Relaxed structures: Li2AgAuP4

In Li2AgAuP4, every P atom was replaced by As or Sb. Each began in the structure of Li2AgAuP4, and the atoms and the lattice relaxed within its symmetry.

Li2AgAuP4 (P1), relaxed in PBEsol (VASP):
8
Lattice="1.6316 2.4118 -4.5003 1.9737 -5.2877 -0.0038 -5.6642 -0.1736 -0.0014" pbc="T T T"
Li 2.13 -1.785 -4.324
P -1.488 -0.426 -3.938
P -0.396 -2.342 -3.805
Ag -0.186 1.147 -2.66
Li -3.224 0.094 -2.077
P -0.652 -2.693 -1.66
P -2.843 -2.43 -1.557
Au 0.343 -0.922 -0.423

Li2AgAuP4 (P1), relaxed in vdW-DF2 (VASP):
8
Lattice="1.6136 2.415 -4.7593 2.3938 -5.5826 0.0011 -6.0727 0.1136 -0.0174" pbc="T T T"
Li 2.218 -1.824 -4.632
P -1.569 -0.457 -4.174
P -0.344 -2.343 -3.959
Ag -0.219 1.202 -2.84
Li -3.313 0.148 -2.253
P -0.658 -2.778 -1.777
P -2.869 -2.37 -1.57
Au 0.399 -0.949 -0.456

Li2AgAuP4 (P1), relaxed in r2SCAN (GPAW):
8
Lattice="1.6588 2.4692 -4.5684 2.0762 -5.4095 0.0235 -5.8056 -0.1207 0.0122" pbc="T T T"
Li 2.177 -1.766 -4.345
P -1.492 -0.425 -3.987
P -0.41 -2.347 -3.823
Ag -0.157 1.176 -2.729
Li -3.239 0.104 -2.056
P -0.675 -2.718 -1.678
P -2.867 -2.465 -1.536
Au 0.326 -0.911 -0.448

Li2AgAuP4 (P1), relaxed in PBEsol0 (VASP):
8
Lattice="1.6439 2.4388 -4.4948 2.0004 -5.321 0.0144 -5.7044 -0.1611 0.0072" pbc="T T T"
Li 2.111 -1.716 -4.244
P -1.487 -0.43 -3.942
P -0.428 -2.336 -3.795
Ag -0.168 1.148 -2.684
Li -3.151 0.091 -1.993
P -0.672 -2.692 -1.667
P -2.842 -2.456 -1.546
Au 0.328 -0.92 -0.448

Li2AgAuAs4 (P1), relaxed in vdW-DF2 (VASP):
8
Lattice="1.6964 2.6784 -5.0726 2.3765 -5.8928 0.1113 -6.2749 0.0162 -0.0394" pbc="T T T"
Li 2.54 -2.122 -4.959
As -1.749 -0.346 -4.286
As -0.272 -2.42 -4.225
Ag -0.213 1.367 -3.013
Li -3.794 0.171 -2.367
As -0.618 -2.971 -1.748
As -3.105 -2.446 -1.672
Au 0.416 -0.924 -0.484

Li2AgAuAs4 (P1), relaxed in r2SCAN (GPAW):
8
Lattice="1.7477 2.6253 -4.8085 2.1455 -5.6516 0.0644 -6.0409 -0.1424 0.0309" pbc="T T T"
Li 2.403 -1.971 -4.641
As -1.623 -0.369 -4.067
As -0.31 -2.427 -4.013
Ag -0.158 1.29 -2.85
Li -3.562 0.144 -2.199
As -0.633 -2.881 -1.637
As -3.045 -2.487 -1.61
Au 0.379 -0.924 -0.451

Li2AgAuAs4 (P1), relaxed in PBEsol0 (VASP):
8
Lattice="1.7292 2.5657 -4.7367 2.0829 -5.5423 0.037 -5.9369 -0.1669 0.0316" pbc="T T T"
Li 2.342 -1.939 -4.571
As -0.308 -2.418 -3.983
As -1.609 -0.383 -4.027
Ag -0.182 1.252 -2.791
Li -3.478 0.142 -2.178
As -0.627 -2.845 -1.626
As -3.012 -2.454 -1.62
Au 0.394 -0.936 -0.446

Li2AgAuSb4 (P1), relaxed in r2SCAN (GPAW):
8
Lattice="2.7793 2.9537 -5.012 2.1442 -5.9128 -0.0854 -7.1866 -0.555 0.672" pbc="T T T"
Li 2.722 -3.113 -4.876
Sb -0.121 -2.573 -3.922
Sb -1.314 -0.016 -3.745
Li -4.041 0.12 -2.611
Ag 2.564 -4.461 -2.331
Sb -3.482 -2.519 -1.476
Sb -0.717 -3.161 -1.188
Au 0.4 -0.829 -0.504

Li2AgAuAs4 (P1), held on the lattice of Li2AgAuP4, relaxed in PBEsol (VASP):
8
Lattice="1.6316 2.4119 -4.5002 1.9733 -5.2878 -0.0039 -5.6639 -0.1739 -0.0015" pbc="T T T"
Li 2.266 -1.983 -4.419
As -0.181 -2.329 -3.857
As -1.629 -0.402 -3.813
Ag -0.183 1.157 -2.619
Li -3.458 0.165 -2.171
As -2.926 -2.257 -1.641
As -0.587 -2.812 -1.524
Au 0.384 -0.899 -0.399

Li2AgAuAs4 (P1), held on the lattice of Li2AgAuP4, relaxed in vdW-DF2 (VASP):
8
Lattice="1.6039 2.4226 -4.7593 2.3883 -5.5853 0.0116 -6.0639 0.1116 -0.028" pbc="T T T"
As -0.103 -2.287 -3.996
As -1.731 -0.383 -4.016
Ag -0.239 1.276 -2.789
Li -3.777 0.239 -2.413
As -0.548 -2.897 -1.618
As -2.935 -2.155 -1.632
Au 0.472 -0.919 -0.393
Li 0.872 -4.651 -0.044

Li2AgAuAs4 (P1), held on the lattice of Li2AgAuP4, relaxed in r2SCAN (GPAW):
8
Lattice="1.6619 2.4736 -4.5654 2.0712 -5.4107 0.0249 -5.8062 -0.1263 0.013" pbc="T T T"
Li 2.309 -1.989 -4.453
As -0.21 -2.324 -3.859
As -1.628 -0.384 -3.859
Ag -0.166 1.208 -2.678
Li -3.502 0.161 -2.178
As -2.937 -2.299 -1.597
As -0.596 -2.831 -1.546
Au 0.386 -0.899 -0.409
